Relaxed structures: BaMg2Sb2

In BaMg2Sb2, a fraction x of the Ba atoms was replaced by Sr. Every composition used one cell of 10 atoms with 2 of these sites, and the atoms and the lattice relaxed.

BaMg2Sb2 (C2/m), relaxed in PBEsol (VASP):
{"group": "C2/m", "cell": {"a": 8.241, "b": 4.765, "c": 8.058, "beta": 90.03}, "sites": [["Ba", "2a", 0, 0, 0], ["Mg", "4i", 0.1667, 0.5, 0.6247], ["Sb", "4i", 0.1667, 0.5, 0.2647]]}

SrMg2Sb2 (C2/m), relaxed in PBEsol (VASP):
{"group": "C2/m", "cell": {"a": 8.137, "b": 4.706, "c": 7.758, "beta": 90.02}, "sites": [["Mg", "4i", 0.1668, 0.5, 0.6284], ["Sb", "4i", 0.1667, 0.5, 0.254], ["Sr", "2a", 0, 0, 0]]}
